Relaxed structures: LaCuO2

In LaCuO2, a fraction x of the La atoms was replaced by Y. Every composition used one cell of 8 atoms with 2 of these sites, and the atoms and the lattice relaxed.

LaCuO2 (C2/m), relaxed in r2SCAN (VASP):
{"group": "C2/m", "cell": {"a": 6.661, "b": 3.845, "c": 6.068, "beta": 111.44}, "sites": [["Cu", "2a", 0, 0, 0], ["La", "2d", 0, 0.5, 0.5], ["O", "4i", 0.1065, 0, 0.3193]]}

LaCuO2 (C2/m), relaxed in LDA (VASP):
{"group": "C2/m", "cell": {"a": 6.573, "b": 3.794, "c": 5.958, "beta": 111.58}, "sites": [["Cu", "2a", 0, 0, 0], ["La", "2d", 0, 0.5, 0.5], ["O", "4i", 0.1068, 0, 0.3203]]}

LaCuO2 (C2/m), relaxed in PBEsol+U (SIESTA):
{"group": "C2/m", "cell": {"a": 6.61, "b": 3.816, "c": 6.076, "beta": 111.25}, "sites": [["Cu", "2a", 0, 0, 0], ["La", "2d", 0, 0.5, 0.5], ["O", "4i", 0.1067, 0, 0.3198]]}

LaYCu2O4 (P2/m), relaxed in PBEsol (Quantum ESPRESSO) (doubtful: it relaxed to a cell whose proportions differ from the given one's by over 8%):
{"group": "P2/m", "cell": {"a": 6.008, "b": 3.663, "c": 6.369, "beta": 110.89}, "sites": [["Cu", "1a", 0, 0, 0], ["Cu", "1f", 0, 0.5, 0.5], ["La", "1g", 0.5, 0, 0.5], ["O", "2m", 0.32, 0, 0.0913], ["O", "2n", 0.3195, 0.5, 0.6227], ["Y", "1e", 0.5, 0.5, 0]]}

LaYCu2O4 (P2/m), relaxed in LDA (VASP):
{"group": "P2/m", "cell": {"a": 5.955, "b": 3.631, "c": 6.317, "beta": 110.89}, "sites": [["Cu", "1a", 0, 0, 0], ["Cu", "1f", 0, 0.5, 0.5], ["La", "1g", 0.5, 0, 0.5], ["O", "2m", 0.3197, 0, 0.0913], ["O", "2n", 0.319, 0.5, 0.6227], ["Y", "1e", 0.5, 0.5, 0]]}

LaYCu2O4 (P2/m), relaxed in PBEsol+U (SIESTA):
{"group": "P2/m", "cell": {"a": 6.061, "b": 3.657, "c": 6.357, "beta": 110.63}, "sites": [["Cu", "1a", 0, 0, 0], ["Cu", "1f", 0, 0.5, 0.5], ["La", "1g", 0.5, 0, 0.5], ["O", "2m", 0.32, 0, 0.0915], ["O", "2n", 0.3194, 0.5, 0.6226], ["Y", "1e", 0.5, 0.5, 0]]}

YCuO2 (R-3m), relaxed in LDA (VASP):
{"group": "R-3m", "cell": {"a": 3.482, "c": 16.77}, "sites": [["Cu", "3a", 0, 0, 0], ["O", "6c", 0, 0, 0.1065], ["Y", "3b", 0, 0, 0.5]]}
